Computed properties of Ti3Mo3C4Si2 (P3m1)

The starting structure is that of Ti3C2Si (P6_3/mmc), with 1/2 of the Ti replaced by Mo in one ordered arrangement.

Method
Structure relaxed by PBEsol in the program VASP. Relaxed separately: the machine-learned potential PET-OMAD-S.

Computing times, on virtual CPUs of a shared server
Method | k-points | One run
PBEsol (VASP) | 12×12×2 | not given
MS2 (GPAW) | 12×12×2 | 8.1 min on 8 CPUs
PET-OMAD-S | n/a | under 1 s on 1 CPU
One run is the wall time to compute the 12-atom cell from scratch, at fixed geometry with those k-points, plus any analysis of its bands, orbitals and charges, which differs between methods.

The density of states is a broadened average over interpolated bands, and can be 20% or more from the value at the Fermi level itself. The formation energy's elemental references include diamond-cubic C.

Structure
The crystal is trigonal, P3m1 (No. 156), with a = 3.040 Å, c = 17.499 Å. Its sites are C 1b (1/3, 2/3, 0.4282), 1c (2/3, 1/3, 0.9253), 1b (1/3, 2/3, 0.0735), 1c (2/3, 1/3, 0.5722); Si 1a (0, 0, 0.7473), 1a (0, 0, 0.2506); Ti 1c (2/3, 1/3, 0.3641), 1b (1/3, 2/3, 0.8618), 1a (0, 0, 0.5012); Mo 1b (1/3, 2/3, 0.6382), 1c (2/3, 1/3, 0.1414), 1a (0, 0, 0.9963).

Properties
Property | Method and value
Formation energy (eV/atom) | PBEsol gives −0.548, PET-OMAD-S gives −0.565
Bulk modulus (GPa) | PET-OMAD-S gives 210
Density of states within 0.4 eV of E_F (states/eV per atom) | PBEsol gives 0.49

Stability
At 0 K, PET-OMAD-S finds it unstable, with imaginary vibration in a supercell of 48 atoms (down to 89i cm⁻¹).